Relaxed structures: FeRhCu2

Films of FeRhCu2 with (100) faces were cut to different thicknesses. Each has the bulk's composition, and bare surfaces. The in-plane lattice was held at the bulk's, and all atoms relaxed.

The (100) surface of FeRhCu2 (I-4m2), 3.7 Å film, spin-polarized, relaxed in r2SCAN:
8
Lattice="3.7356 0 0 0 7.0957 0 0 0 14.8364" pbc="T T F"
Cu 0 1.845 6.442
Cu 1.868 7.026 6.406
Fe 1.868 3.627 6.58
Rh 0 5.241 6.668
Rh 1.868 1.693 8.168
Fe 0 0.08 8.256
Cu 0 3.478 8.43
Cu 1.868 5.393 8.395

The (100) surface of FeRhCu2 (I-4m2), 3.7 Å film, spin-polarized, relaxed in PBEsol:
8
Lattice="3.6739 0 0 0 7.1435 0 0 0 14.8364" pbc="T T F"
Cu 0 2.448 6.209
Cu 1.837 6.55 6.153
Fe 1.837 3.777 7.206
Rh 0 5.083 7.168
Fe 0 0.205 7.631
Rh 1.837 1.511 7.668
Cu 1.837 6.02 8.627
Cu 0 2.979 8.683

The (100) surface of FeRhCu2 (I-4m2), 5.5 Å film, spin-polarized, relaxed in r2SCAN:
12
Lattice="3.7356 0 0 0 7.0957 0 0 0 16.6729" pbc="T T F"
Cu 1.868 0.007 6.462
Fe 1.868 3.574 6.518
Rh 0 5.293 6.458
Cu 0 1.782 6.567
Rh 1.868 1.753 8.336
Cu 0 3.596 8.336
Cu 1.868 5.34 8.336
Fe 0 7.024 8.336
Cu 0 1.782 10.106
Cu 1.868 0.007 10.211
Fe 1.868 3.574 10.155
Rh 0 5.293 10.215

The (100) surface of FeRhCu2 (I-4m2), 5.5 Å film, spin-polarized, relaxed in PBEsol:
12
Lattice="3.6739 0 0 0 7.1435 0 0 0 16.6729" pbc="T T F"
Cu 1.837 0.002 6.503
Rh 0 5.313 6.479
Cu 0 1.793 6.57
Fe 1.837 3.608 6.568
Rh 1.837 1.773 8.336
Cu 0 3.613 8.336
Cu 1.837 5.377 8.336
Fe 0 7.095 8.336
Cu 0 1.793 10.103
Fe 1.837 3.608 10.105
Cu 1.837 0.002 10.169
Rh 0 5.313 10.194

The (100) surface of FeRhCu2 (I-4m2), 7.3 Å film, spin-polarized, relaxed in r2SCAN:
16
Lattice="3.7356 0 0 0 7.0957 0 0 0 18.5093" pbc="T T F"
Cu 1.868 7.071 6.443
Cu 0 1.804 6.519
Fe 1.868 3.605 6.502
Rh 0 5.266 6.494
Rh 1.868 1.766 8.26
Fe 0 7.074 8.29
Cu 0 3.566 8.352
Cu 1.868 5.327 8.354
Cu 1.868 0.018 10.157
Cu 0 1.779 10.155
Fe 1.868 3.526 10.219
Rh 0 5.314 10.249
Fe 0 0.057 12.007
Rh 1.868 1.719 12.016
Cu 1.868 5.351 11.99
Cu 0 3.523 12.066

The (100) surface of FeRhCu2 (I-4m2), 7.3 Å film, spin-polarized, relaxed in PBEsol:
16
Lattice="3.6739 0 0 0 7.1435 0 0 0 18.5093" pbc="T T F"
Cu 0 1.818 6.534
Rh 0 5.293 6.529
Cu 1.837 7.12 6.492
Fe 1.837 3.631 6.581
Rh 1.837 1.781 8.278
Fe 0 7.127 8.28
Cu 0 3.586 8.371
Cu 1.837 5.361 8.368
Cu 1.837 0.015 10.139
Cu 0 1.79 10.141
Fe 1.837 3.555 10.23
Rh 0 5.353 10.232
Fe 0 0.059 11.928
Rh 1.837 1.722 11.981
Cu 0 3.548 12.017
Cu 1.837 5.389 11.975
